Mg4Hg4SeSTe6 (Cm)

Mg4Hg4SeSTe6 was derived from Cd2Hg2STe3 (P3m1; itself made from CdTe by substitution) by replacing Cd by Mg, then replacing 50% of the S by Se in an ordered pattern.

We optimised the atoms and lattice with plane-wave r2SCAN in our DFT code, keeping the symmetry. We then ran the hybrid HSE06 (our DFT code) on the result. For comparison we relaxed it with PBEsol (our DFT code).

Computing times, on virtual CPUs of a shared AMD EPYC server
Method | k-points | One run
r2SCAN (our DFT code) | 5×5×5 | 5.8 min on 2 CPUs
r2SCAN (VASP) | 5×5×5 | not given
PBEsol (our DFT code) | 5×5×5 | 3.6 min on 2 CPUs
r2SCAN-L (VASP) | 5×5×5 | not given
r2SCAN+rVV10 (our DFT code) | 5×5×5 | 1.8 min on 4 CPUs
HSE06 (our DFT code) | 3×3×3 | 97 s on 4 CPUs
HISS (our DFT code) | 3×3×3 | 1.9 min on 4 CPUs
One run is the wall time to compute the 16-atom cell from scratch, at fixed geometry with those k-points, plus any analysis of its bands, orbitals and charges, which differs between methods.

Spin-orbit coupling is left out of the properties listed below, though the crystal holds Hg and Te. The formation energy's elemental references include the S8 molecule.

data_Mg4Hg4SeSTe6
_symmetry_space_group_name_H-M 'Cm'
_symmetry_Int_Tables_number 8
_cell_length_a 30.393
_cell_length_b 4.531
_cell_length_c 7.827
_cell_angle_alpha 90
_cell_angle_beta 104.9
_cell_angle_gamma 90
loop_
_atom_site_label
_atom_site_fract_x
_atom_site_fract_y
_atom_site_fract_z
Se1 0.467 0 0.4669
S1 0.9667 0 0.9651
Mg1 0.7529 0 0.0837
Mg2 0.2532 0 0.5884
Mg3 0.3796 0 0.3799
Mg4 0.8834 0 0.8829
Te1 0.5887 0 0.9259
Te2 0.0884 0 0.4214
Te3 0.2216 0 0.2214
Te4 0.7199 0 0.7186
Te5 0.8478 0 0.1787
Te6 0.3484 0 0.6848
Hg1 0.4922 0 0.8327
Hg2 0.9915 0 0.3144
Hg3 0.1256 0 0.1275
Hg4 0.6232 0 0.6244

At 0 K, the machine-learned potential PET-OMat-S finds no imaginary vibration in a supercell of 64 atoms.

Property | Method and value
Band gap (eV) | r2SCAN gives 0.00, HSE06 gives 0.35, PBEsol gives 0.00
Formation energy (eV/atom) | r2SCAN gives −0.644, PBEsol gives −0.502
Volume per atom (Å³) | r2SCAN gives 32.55, PBEsol gives 31.87

It has no band gap in r2SCAN. The hybrid HISS in our DFT code disagrees on the band gap, giving 0.61 eV.